Monoclinic Pt4TeS3 from first principles

Pt4TeS3 was built from BeTe (R-3m) by replacing 75% of the Te by S in an ordered pattern, then replacing Be by Pt.

Structure relaxed by r2SCAN+rVV10 in our DFT code. Relaxed separately: rVV10 (our DFT code).

Computing times, on virtual CPUs of a shared AMD EPYC server
Method | k-points | One run
r2SCAN+rVV10 (our DFT code) | 9×5×5 | 1.7 min on 1 CPU
r2SCAN+rVV10 (VASP) | 9×5×5 | not given
rVV10 (our DFT code) | 9×5×5 | 84 s on 1 CPU
r2SCAN (our DFT code) | 9×5×5 | 70 s on 1 CPU
OFR2 (VASP) | 9×5×5 | not given
HSE06 (our DFT code) | 5×3×3 | 85 s on 1 CPU
One run is the wall time to compute the 8-atom cell from scratch, at fixed geometry with those k-points, plus any analysis of its bands, orbitals and charges, which differs between methods.

An atom moved by 1.0 Å as the cell relaxed, so its bonds may not be those that it was built with. The formation energy's elemental references include the S8 molecule. The density of states is a broadened average over interpolated bands, and can be 20% or more from the value at the Fermi level itself.

data_Pt4TeS3
_symmetry_space_group_name_H-M 'Pm'
_symmetry_Int_Tables_number 6
_cell_length_a 6.574
_cell_length_b 3.643
_cell_length_c 7.141
_cell_angle_alpha 90
_cell_angle_beta 108.56
_cell_angle_gamma 90
loop_
_atom_site_label
_atom_site_fract_x
_atom_site_fract_y
_atom_site_fract_z
Pt1 0.1555 0 0.3313
Pt2 0.5433 0.5 0.41
Pt3 0.2614 0.5 0.6205
Pt4 0.9669 0 0.6621
S1 0.3302 0 0.8323
S2 0.7828 0.5 0.7327
S3 0.2168 0.5 0.1562
Te1 0.7431 0 0.2548

Formation energy (eV/atom): r2SCAN+rVV10 gives −0.199, rVV10 gives −0.172
Volume per atom (Å³): r2SCAN+rVV10 gives 20.27, rVV10 gives 21.35
Bulk modulus (GPa): rVV10 gives 43
Density of states at E_F (states/eV per atom): r2SCAN+rVV10 gives 0.43, rVV10 gives 0.54
Shear modulus (GPa): rVV10 gives 15
Highest phonon at Γ (cm⁻¹): r2SCAN+rVV10 gives 339, rVV10 gives 307

It has no band gap in r2SCAN+rVV10, and the states at the Fermi level are mainly Pt d and S p.

At 0 K, r2SCAN+rVV10 finds no imaginary vibration at the zone centre.